Relaxed structures: CdZn2Te3

Films of CdZn2Te3 with (11-20) faces were cut to different thicknesses. Each has the bulk's composition, and bare surfaces. Indices refer to the conventional cell of the ordered crystal (P3m1). On the cubic axes of the simpler crystal in which Zn and Cd aren't told apart, (11-20) is of the type {110}. The in-plane lattice was held at the bulk's, and all atoms relaxed.

The (11-20) surface of CdZn2Te3 (P3m1), 4.3 Å film, relaxed in LDA (VASP):
12
Lattice="10.6951 0 0 0 7.5106 0 0 0 15.1681" pbc="T T F"
Te 9.531 6.09 6.109
Te 2.641 3.507 6.335
Te 6.132 1.108 6.354
Zn 7.247 6.469 7.202
Zn 3.767 1.411 7.292
Cd 0.093 3.947 7.271
Cd 0.093 0.192 7.898
Zn 3.767 5.166 7.876
Zn 7.247 2.714 7.966
Te 6.132 4.863 8.814
Te 2.641 7.262 8.833
Te 9.531 2.335 9.059

The (11-20) surface of CdZn2Te3 (P3m1), 6.5 Å film, relaxed in LDA (VASP):
18
Lattice="10.6951 0 0 0 7.5106 0 0 0 17.3362" pbc="T T F"
Te 9.648 6.311 6.171
Te 6.208 1.224 6.403
Te 2.829 3.717 6.389
Cd 0.159 3.979 6.894
Zn 7.247 6.475 7.007
Zn 3.756 1.437 7.07
Zn 6.926 2.309 8.668
Te 9.549 2.351 8.668
Zn 3.516 4.793 8.668
Te 6.153 4.843 8.668
Cd 10.482 7.239 8.668
Te 2.611 7.285 8.668
Zn 3.756 1.437 10.266
Zn 7.247 6.475 10.329
Cd 0.159 3.979 10.442
Te 6.208 1.224 10.933
Te 2.829 3.717 10.948
Te 9.648 6.311 11.165

The (11-20) surface of CdZn2Te3 (P3m1), 8.7 Å film, relaxed in LDA (VASP):
24
Lattice="10.6951 0 0 0 7.5106 0 0 0 19.5044" pbc="T T F"
Te 9.604 6.271 6.051
Te 6.233 1.237 6.398
Te 2.826 3.731 6.375
Cd 0.179 4.045 6.987
Zn 7.271 6.502 7.075
Zn 3.809 1.5 7.152
Cd 10.59 7.343 8.396
Zn 7.001 2.396 8.58
Zn 3.548 4.882 8.576
Te 6.171 4.896 8.745
Te 9.607 2.402 8.754
Te 2.679 7.368 8.751
Te 6.171 1.141 10.76
Te 2.679 3.613 10.753
Te 9.607 6.157 10.75
Zn 3.548 1.127 10.928
Zn 7.001 6.151 10.924
Cd 10.59 3.588 11.108
Zn 7.271 2.747 12.429
Zn 3.809 5.255 12.352
Cd 0.179 0.29 12.518
Te 6.233 4.992 13.107
Te 2.826 7.487 13.129
Te 9.604 2.516 13.453
